Orthorhombic Ta4Au from first principles

The starting structure is a calculated one, made by putting other elements into a structure from the Materials Project or the Crystallography Open Database and relaxing it with the learned potential PET-OMat.

Method
Structure relaxed by r2SCAN in the program VASP. Relaxed separately: PBEsol (VASP).

Computing times, on virtual CPUs of a shared Intel Xeon server
Method | k-points | One run
r2SCAN (VASP) | 14×14×14 | 4.3 min on 4 CPUs
PBEsol (VASP) | 14×14×14 | 4.1 min on 2 CPUs
One run is the wall time to compute the 5-atom cell from scratch, at fixed geometry with those k-points, plus any analysis of its bands, orbitals and charges, which differs between methods.

The density of states is a broadened average over interpolated bands, and can be 20% or more from the value at the Fermi level itself.

Properties
Property | Method and value
Formation energy (eV/atom) | r2SCAN gives −0.043, PBEsol gives −0.048
Volume per atom (Å³) | r2SCAN gives 17.88, PBEsol gives 17.45
Bulk modulus (GPa) | PBEsol gives 208
Density of states at E_F (states/eV per atom) | r2SCAN gives 0.91, PBEsol gives 0.97
Shear modulus (GPa) | PBEsol gives 50
Debye temperature from elasticity (K) | PBEsol gives 218
Highest phonon at Γ (cm⁻¹) | PBEsol gives 162

It has no band gap in r2SCAN, and the states at the Fermi level are mainly Ta d. The machine-learned potential SevenNet-0 has no result, as it relaxes the parent to another structure.

Stability
At 0 K, PBEsol finds no imaginary vibration at the zone centre.

Structure
The crystal is orthorhombic, Fmmm (No. 69), with a = 3.446 Å, b = 4.569 Å, c = 22.719 Å. Its sites are Ta 8i (0, 0, 0.1989), 8i (0, 0, 0.3998); Au 4a (0, 0, 0).